Tetragonal ScNb2Si from first principles

ScNb2Si was modelled from ScNb2Al (P4/mmm) by replacing Al by Si.

r2SCAN: meta-GGA DFT (our DFT code), gave the structure
HSE06: hybrid DFT (our DFT code), relaxed for itself

Computing times, on virtual CPUs of a shared AMD EPYC server
Method | k-points | One run
r2SCAN (our DFT code) | 9×9×8 | 15 s on 1 CPU
LAK (VASP) | 9×9×8 | not given
HSE06 (our DFT code) | 7×7×7 | 32 s on 2 CPUs
HISS (our DFT code) | 7×7×7 | 35 s on 2 CPUs
RPA@r2SCAN (VASP) | n/a | not given
PBEsol+DMFT (w2dynamics) | 12×12×10 | not given
One run is the wall time to compute the 4-atom cell from scratch, at fixed geometry with those k-points, plus any analysis of its bands, orbitals and charges, which differs between methods. The RPA's time for a cell covers about twenty starts of its program, on the primitive cell and several k-meshes, which count as one run. DMFT's k-points and times are for primitive cells, which can have fewer atoms, and one run covers its bands and all the iterations of its loop.

A machine-learned potential finds that this structure, once disturbed, distorts and gains at least 12 meV per atom. The plasma energy is the unscreened one, from the bands' slopes on the Fermi surface, which was sampled on a fine grid of its own, and not on the k-mesh. It is not the plasmon's energy, which is shifted by transitions between bands. Among metals that have been measured, Drude fits to optical data mostly come within 10% of such values for simple and noble metals. They are up to about 40% lower for transition metals and their compounds, and lower still for strongly correlated ones. The mean over directions is a root mean square. The product ρλ of resistivity and mean free path follows from the Fermi surface alone, which was sampled on a fine grid of its own, and not on the k-mesh. It assumes one mean free path λ for all electrons, and gives neither ρ nor λ by itself. The smaller it is, the less resistivity a thin film's or wire's surfaces add. As a guide to real films it is rough: among metals that have been measured, fits to resistivity against thickness match it for some, and are larger for most, at times tenfold. The mean over directions is a harmonic one. HSE06 tends to make a metal's bands too wide and its moments too large, so a GGA is often nearer to measurement.

Tetragonal, P4/mmm (No. 123), with a = 3.946 Å, c = 4.478 Å
Si 1c (1/2, 1/2, 0)
Sc 1a (0, 0, 0)
Nb 2e (0, 1/2, 1/2)

Property | r2SCAN | HSE06
Formation energy (eV/atom) | −0.287 | −0.295
Volume per atom (Å³) | 17.43 | 17.31
Drude plasma energy (mean over directions), in eV | 4.59 | n/a
Resistivity times mean free path, ρλ (mean over directions), in 10⁻¹⁶ Ω m² | 10.5 | n/a

It has no band gap in r2SCAN, and the states at the Fermi level are mainly Nb d and Sc d. It has none in HSE06 or HISS either. Dynamical mean-field theory (PBEsol+DMFT in w2dynamics; U = 3 eV and J = 0.48 eV on Nb d) describes the paramagnet at 600 K. Such results depend on U and J. The paramagnet is a Fermi liquid. It has a mass enhancement of 1.1 and no large unscreened d moment.

At 0 K, r2SCAN finds no imaginary vibration at the zone centre, though PBEsol in our DFT code finds it unstable against strain. The RPA's numerical error is about 5 meV per atom in a crystal with a clear gap and 15 in one without, or at times three times that, so it doesn't resolve smaller differences. In RPA@r2SCAN (VASP), at the r2SCAN geometry, this crystal's formation energy from the elements is −0.253 eV/atom.